Computed properties of W2Mo3S6Se4 (Cm)

The starting structure is that of MoS2 (R3m), with 2/5 of the S replaced by Se and 2/5 of the Mo replaced by W in one ordered arrangement.

Method
VASP relaxed the cell in r2SCAN+D3(BJ), with PBE PAW potentials (S, Se, Mo_sv, W_sv), a 450 eV cutoff, Gaussian smearing of 0.1 eV. That geometry also served for the hybrid HSE06+D3(BJ) (VASP). A copy was also relaxed with rev-vdW-DF2 (VASP).

Computing times, on virtual CPUs of a shared Intel Xeon server
Method | k-points | One run
r2SCAN+D3(BJ) (VASP) | 9×9×3 | not given
r2SCAN+D3(BJ) (GPAW) | 9×9×3 | 21 min on 8 CPUs
rev-vdW-DF2 (VASP) | 9×9×3 | not given
HSE06+D3(BJ) (VASP) | 5×5×2 | not given
One run is the wall time to compute the 15-atom cell from scratch, at fixed geometry with those k-points, plus any analysis of its bands, orbitals and charges, which differs between methods.

Spin-orbit coupling is left out of the properties listed below, though the crystal holds W. The formation energy's elemental references include the S8 molecule.

Structure
The crystal is monoclinic (Cm). Its primitive cell in extended XYZ format, in Å:
15
Lattice="0 -3.2244 0 -7.884 1.6122 0.1436 0.2322 0 -11.1931" pbc="T T T"
S -1.259 -1.612 -6.535
S -5.839 0 -10.939
S -0.695 -1.612 -1.687
S -4.48 -1.612 -1.957
S -6.978 -1.612 -3.782
S -5.344 0 -5.986
Se -3.889 -1.612 -8.383
Se -7.382 -1.612 -8.58
Se -2.201 0 -10.704
Se -2.7 0 -4.132
Mo -7.853 -1.612 0.092
Mo -4.635 -1.612 -4.352
Mo -1.417 -1.612 -8.939
W -6.263 0 -2.133
W -3.038 0 -6.636

Properties
Property | Method and value
Band gap (eV) | r2SCAN+D3(BJ) gives 1.03, HSE06+D3(BJ) gives 1.46, rev-vdW-DF2 gives 0.88
Formation energy (eV/atom) | r2SCAN+D3(BJ) gives −0.896, rev-vdW-DF2 gives −0.861
Volume per atom (Å³) | r2SCAN+D3(BJ) gives 18.96, rev-vdW-DF2 gives 18.97
Harmonic-mean hole mass (m_e) | r2SCAN+D3(BJ) gives 0.77, rev-vdW-DF2 gives 0.83

In r2SCAN+D3(BJ) the gap is indirect; the valence edge is mainly Mo d and W d.